Cs2Ag2CrTe4 (C2/m)

Cs2Ag2CrTe4 was built from Na2Cu2CrTe4 (C2/m) by replacing Na by Cs, then replacing Cu by Ag.

How was it computed?
Structure relaxed by r2SCAN in our DFT code. Relaxed separately: the hybrid HSE06 (our DFT code) and PBEsol (our DFT code).

Computing times, on virtual CPUs of a shared AMD EPYC server
Method | k-points | One run
r2SCAN (our DFT code) | 8×4×8 | 3.1 min on 2 CPUs
r2SCAN (VASP) | 8×4×8 | not given
PBEsol (our DFT code) | 8×4×8 | 92 s on 2 CPUs
r2SCAN+rVV10 (our DFT code) | 8×4×8 | 70 s on 4 CPUs
HSE06 (our DFT code) | 8×4×8 | 1.8 min on 16 CPUs
HSE12s (our DFT code) | 8×4×8 | 2.1 min on 16 CPUs
PBEsol+DMFT (w2dynamics) | 8×8×4 | not given
One run is the wall time to compute the 9-atom cell from scratch, at fixed geometry with those k-points, plus any analysis of its bands, orbitals and charges, which differs between methods. DMFT's k-points and times are for primitive cells, which can have fewer atoms, and one run covers its bands and all the iterations of its loop.

HSE06 tends to make a metal's bands too wide and its moments too large, so a GGA is often nearer to measurement. The density of states is a broadened average over interpolated bands, and can be 20% or more from the value at the Fermi level itself. Bulk Cs2Ag2CrTe4 was computed with parallel spins. At its relaxed geometry under PBEsol, the lower of two antiparallel starts ends within 15 meV per magnetic atom, so the true order is left open.

Where are the atoms?
The crystal is monoclinic (C2/m). Its primitive cell in POSCAR format:
Cs2Ag2CrTe4
1.0
0 4.2856 0
-3.0721 0 8.3064
8.2567 -2.1428 0.148
Cs Cr Ag Te
2 1 2 4
Direct
0.1313 0.572 0.2626
0.8687 0.428 0.7374
0 0 0
0.3094 0.0229 0.6188
0.6906 0.9771 0.3812
0.1788 0.1746 0.3576
0.8212 0.8254 0.6424
0.4865 0.2011 0.973
0.5135 0.7989 0.027

What does the calculation predict?
Property | Method and value
Formation energy (eV/atom) | r2SCAN gives −0.626, HSE06 gives −0.609, PBEsol gives −0.437
Spin moment per atom (μB) | r2SCAN gives 0.30, HSE06 gives 0.29, PBEsol gives 0.30
Volume per atom (Å³) | r2SCAN gives 32.87, HSE06 gives 32.88, PBEsol gives 30.86
Density of states within 0.4 eV of E_F (states/eV per atom) | r2SCAN gives 0.41, HSE06 gives 0.31, PBEsol gives 0.40

It has no band gap in r2SCAN, and the states at the Fermi level are mainly Te p. It has none in HSE06 or HSE12s either. OFR2 in the program VASP has no result, as it failed a test of convergence. Dynamical mean-field theory (PBEsol+DMFT in w2dynamics; U = 4.5 eV and J = 0.7 eV on Cr d; a static U of 2 eV on Te p) describes the paramagnet at 600 K. Such results depend on U and J, and some true Mott insulators stay metals. The paramagnet is a metal whose carriers scatter off the localised d electrons of Cr, so no mass enhancement is given. It has unscreened d moments of up to 3.6 μB.

What is known of its stability?
At 0 K, the machine-learned potential SevenNet-0 finds no imaginary vibration in a supercell of 18 atoms.